Relaxed structures: PtNiCu6

In PtNiCu6, one Ni atom in 4 was replaced by Zn or Ga. All runs used one cell of 32 atoms, in which the atoms and the lattice relaxed.

PtNiCu6 (P4/mmm), relaxed in PBE (Quantum ESPRESSO):
{"group": "P4/mmm", "cell": {"a": 3.672, "c": 7.262}, "sites": [["Cu", "1c", 0.5, 0.5, 0], ["Cu", "1d", 0.5, 0.5, 0.5], ["Cu", "4i", 0, 0.5, 0.2606], ["Ni", "1b", 0, 0, 0.5], ["Pt", "1a", 0, 0, 0]]}

Zn substituting for Ni in PtNiCu6 (P4/mmm), 1 in 4, relaxed in PBE (Quantum ESPRESSO):
{"group": "I4/mmm", "cell": {"a": 7.356, "c": 14.592}, "sites": [["Cu", "8f", 0.25, 0.25, 0.25], ["Cu", "8h", 0.2468, 0.2468, 0.5], ["Cu", "16n", 0, 0.2489, 0.3793], ["Cu", "16n", 0, 0.253, 0.1205], ["Ni", "2b", 0, 0, 0.5], ["Ni", "4c", 0, 0.5, 0], ["Pt", "4d", 0, 0.5, 0.25], ["Pt", "4e", 0, 0, 0.2485], ["Zn", "2a", 0, 0, 0]]}

Ga substituting for Ni in PtNiCu6 (P4/mmm), 1 in 4, relaxed in PBE (Quantum ESPRESSO):
{"group": "I4/mmm", "cell": {"a": 7.361, "c": 14.598}, "sites": [["Cu", "8f", 0.25, 0.25, 0.25], ["Cu", "8h", 0.2461, 0.2461, 0.5], ["Cu", "16n", 0, 0.2489, 0.3792], ["Cu", "16n", 0, 0.2531, 0.1207], ["Ga", "2a", 0, 0, 0], ["Ni", "2b", 0, 0, 0.5], ["Ni", "4c", 0, 0.5, 0], ["Pt", "4d", 0, 0.5, 0.25], ["Pt", "4e", 0, 0, 0.2487]]}
